Relaxed structures: HfTaCN

Films of HfTaCN with (11-20) faces were cut to different thicknesses. Each has the bulk's composition, and bare surfaces. The in-plane lattice was held at the bulk's, and all atoms relaxed.

The (11-20) surface of HfTaCN (R3m), 4.7 Å film, relaxed in PBEsol (VASP):
12
Lattice="5.4932 0 0 -1.8216 5.1674 0 0 0 16.1633" pbc="T T F"
C 4.47 2.613 6.46
Hf 1.015 1.253 6.57
N 0.979 5.153 6.591
Ta 2.698 3.884 6.706
C -0.008 0.033 8.082
Ta 3.723 1.35 8.082
N 1.84 2.547 8.082
Hf -0.013 3.852 8.082
Ta 2.698 3.884 9.457
Hf 1.015 1.253 9.593
N 0.979 5.153 9.572
C 4.47 2.613 9.704

The (11-20) surface of HfTaCN (R3m), 6.3 Å film, relaxed in PBEsol (VASP):
16
Lattice="5.4932 0 0 -1.8216 5.1674 0 0 0 17.745" pbc="T T F"
C 4.476 2.614 6.484
Hf 0.977 1.275 6.591
N 0.983 5.152 6.598
Ta 2.726 3.867 6.744
C 5.479 0.023 8.033
Ta 3.715 1.314 7.998
N 1.842 2.55 8.035
Hf -0.019 3.872 8.032
Hf 0.892 1.289 9.713
C 4.568 2.607 9.712
Ta 2.805 3.898 9.747
N 0.931 5.134 9.71
Ta 3.637 1.284 11.001
N 1.894 2.568 11.147
Hf 0.066 3.859 11.154
C 5.386 0.031 11.261

The (11-20) surface of HfTaCN (R3m), 7.9 Å film, relaxed in PBEsol (VASP):
20
Lattice="5.4932 0 0 -1.8216 5.1674 0 0 0 19.3266" pbc="T T F"
C 4.502 2.608 6.481
Hf 0.985 1.277 6.596
N 0.976 5.143 6.584
Ta 2.705 3.893 6.745
Ta 3.716 1.336 7.94
Hf -0.01 3.874 8.02
C 5.471 0.011 8.051
N 1.85 2.569 8.067
Hf 0.888 1.277 9.663
C 4.531 2.559 9.663
Ta 2.787 3.845 9.663
N 0.941 5.155 9.663
C 5.471 0.011 11.276
N 1.85 2.569 11.26
Hf -0.01 3.874 11.307
Ta 3.716 1.336 11.387
Ta 2.705 3.893 12.582
Hf 0.985 1.277 12.731
N 0.976 5.143 12.743
C 4.502 2.608 12.846

The (11-20) surface of HfTaCN (R3m), 9.5 Å film, relaxed in PBEsol (VASP):
24
Lattice="5.4932 0 0 -1.8216 5.1674 0 0 0 20.9083" pbc="T T F"
C 4.497 2.614 6.471
Hf 0.983 1.276 6.599
N 0.987 5.144 6.586
Ta 2.712 3.886 6.734
Ta 3.718 1.341 7.959
Hf -0.009 3.874 8.02
C 5.48 0.024 8.054
N 1.838 2.55 8.065
Ta 2.787 3.866 9.606
N 2.769 0.006 9.683
Hf 0.884 1.28 9.664
C 4.534 2.56 9.665
N 1.858 2.589 11.226
Hf -0.027 3.864 11.244
C 3.623 5.144 11.244
Ta 3.698 1.282 11.303
N 0.928 5.134 12.843
Hf 0.902 1.29 12.889
C 4.57 2.607 12.854
Ta 2.807 3.924 12.949
Ta 3.623 1.302 14.174
N 1.898 2.56 14.323
Hf 0.073 3.86 14.309
C 5.408 0.03 14.438
